TiNb5CrWC4 (Pm)

TiNb5CrWC4 was modelled from TiNb5W2C4 (Pm; itself made from Nb2C by substitution) by replacing 50% of the W by Cr in an ordered pattern.

How was it computed?
PBEsol: plane-wave DFT (VASP), gave the structure
PET-OMat-S: machine-learned potential, relaxed for itself
r2SCAN: meta-GGA DFT (VASP), at the PBEsol geometry

Computing times, on virtual CPUs of a shared server
Method | k-points | One run
PBEsol (VASP) | 7×11×3 | 2.6 min on 8 CPUs
r2SCAN (VASP) | 7×11×3 | 3 min on 16 CPUs
PET-OMat-S | n/a | under 1 s on 1 CPU
One run is the wall time to compute the 12-atom cell from scratch, at fixed geometry with those k-points, plus any analysis of its bands, orbitals and charges, which differs between methods.

The density of states is a broadened average over interpolated bands, and can be 20% or more from the value at the Fermi level itself. The properties listed below are for a state with no moment on Cr. The formation energy's elemental references include diamond-cubic C.

Where are the atoms?
The crystal is monoclinic (Pm). Its primitive cell in POSCAR format:
TiNb5CrWC4
1.0
-0.0538 -4.8265 0
0 0 -3.0436
10.5265 0.1186 0
C Ti Nb Cr W
4 1 5 1 1
Direct
0.0052 0.5 0.3819
0.0289 0 0.6348
0.4984 0.5 0.8619
0.4877 0 0.1215
0.2515 0 0.465
0.7401 0 0.299
0.76 0.5 0.5504
0.7432 0.5 0.0403
0.2434 0 0.9442
0.2349 0.5 0.205
0.2511 0.5 0.7058
0.7554 0 0.7903

What does the calculation predict?
Method | Formation energy (eV/atom) | Volume per atom (Å³) | Bulk modulus (GPa) | Density of states within 0.4 eV of E_F (states/eV per atom)
PBEsol | −0.470 | 12.88 | n/a | 0.51
PET-OMat-S | −0.410 | 13.36 | 226 | n/a
r2SCAN | n/a | n/a | n/a | 0.46

It has no band gap in PBEsol, and the states at the Fermi level are mainly Nb d and Cr d.

What is known of its stability?
At 0 K, PET-OMat-S finds no imaginary vibration in a supercell of 48 atoms. Its PBEsol energy of mixing from TiNb5W2C4 and TiNb5Cr2C4 in the Pm structure is +8 meV/atom.